Relaxed structures: CrPt7

The amount of Fe in CrPt7 was varied, by putting it in place of one Pt atom (next to 12 Pt) in cells of 32 and 8 atoms. In each cell the atoms and the lattice relaxed.

CrPt7 (Fm-3m), spin-polarized, relaxed in HSE12 (doubtful):
{"group": "Fm-3m", "cell": {"a": 7.852}, "sites": [["Cr", "4a", 0, 0, 0], ["Pt", "4b", 0, 0, 0.5], ["Pt", "24d", 0, 0.25, 0.25]]}

Fe substituting for Pt (next to 12 Pt) in CrPt7 (Fm-3m), 3.57% Fe, spin-polarized, relaxed in PBEsol:
{"group": "Pm-3m", "cell": {"a": 7.773}, "sites": [["Cr", "1a", 0, 0, 0], ["Cr", "3c", 0, 0.5, 0.5], ["Fe", "1b", 0.5, 0.5, 0.5], ["Pt", "3d", 0, 0, 0.5], ["Pt", "12i", 0, 0.2512, 0.2512], ["Pt", "12j", 0.2536, 0.2536, 0.5]]}

Fe substituting for Pt (next to 12 Pt) in CrPt7 (Fm-3m), 3.57% Fe, spin-polarized, relaxed in r2SCAN:
{"group": "Pm-3m", "cell": {"a": 7.832}, "sites": [["Cr", "1a", 0, 0, 0], ["Cr", "3c", 0, 0.5, 0.5], ["Fe", "1b", 0.5, 0.5, 0.5], ["Pt", "3d", 0, 0, 0.5], ["Pt", "12i", 0, 0.251, 0.251], ["Pt", "12j", 0.2535, 0.2535, 0.5]]}

Fe substituting for Pt (next to 12 Pt) in CrPt7 (Fm-3m), 3.57% Fe, spin-polarized, relaxed in HSE06 (doubtful):
{"group": "Pm-3m", "cell": {"a": 7.841}, "sites": [["Cr", "1a", 0, 0, 0], ["Cr", "3c", 0, 0.5, 0.5], ["Fe", "1b", 0.5, 0.5, 0.5], ["Pt", "3d", 0, 0, 0.5], ["Pt", "12i", 0, 0.2532, 0.2532], ["Pt", "12j", 0.2534, 0.2534, 0.5]]}

Fe substituting for Pt (next to 12 Pt) in CrPt7 (Fm-3m), 3.57% Fe, spin-polarized, relaxed in HSE12 (doubtful):
{"group": "Pm-3m", "cell": {"a": 7.842}, "sites": [["Cr", "1a", 0, 0, 0], ["Cr", "3c", 0, 0.5, 0.5], ["Fe", "1b", 0.5, 0.5, 0.5], ["Pt", "3d", 0, 0, 0.5], ["Pt", "12i", 0, 0.2532, 0.2532], ["Pt", "12j", 0.2533, 0.2533, 0.5]]}

Fe substituting for Pt (next to 12 Pt) in CrPt7 (Fm-3m), 14.3% Fe, spin-polarized, relaxed in PBEsol:
{"group": "Fm-3m", "cell": {"a": 7.722}, "sites": [["Cr", "4a", 0, 0, 0], ["Fe", "4b", 0, 0, 0.5], ["Pt", "24d", 0, 0.25, 0.25]]}

Fe substituting for Pt (next to 12 Pt) in CrPt7 (Fm-3m), 14.3% Fe, spin-polarized, relaxed in r2SCAN:
{"group": "Fm-3m", "cell": {"a": 7.786}, "sites": [["Cr", "4a", 0, 0, 0], ["Fe", "4b", 0, 0, 0.5], ["Pt", "24d", 0, 0.25, 0.25]]}

Fe substituting for Pt (next to 12 Pt) in CrPt7 (Fm-3m), 14.3% Fe, spin-polarized, relaxed in HSE06 (doubtful):
{"group": "Fm-3m", "cell": {"a": 7.796}, "sites": [["Cr", "4a", 0, 0, 0], ["Fe", "4b", 0, 0, 0.5], ["Pt", "24d", 0, 0.25, 0.25]]}

Fe substituting for Pt (next to 12 Pt) in CrPt7 (Fm-3m), 14.3% Fe, spin-polarized, relaxed in HSE12 (doubtful):
{"group": "Fm-3m", "cell": {"a": 7.794}, "sites": [["Cr", "4a", 0, 0, 0], ["Fe", "4b", 0, 0, 0.5], ["Pt", "24d", 0, 0.25, 0.25]]}
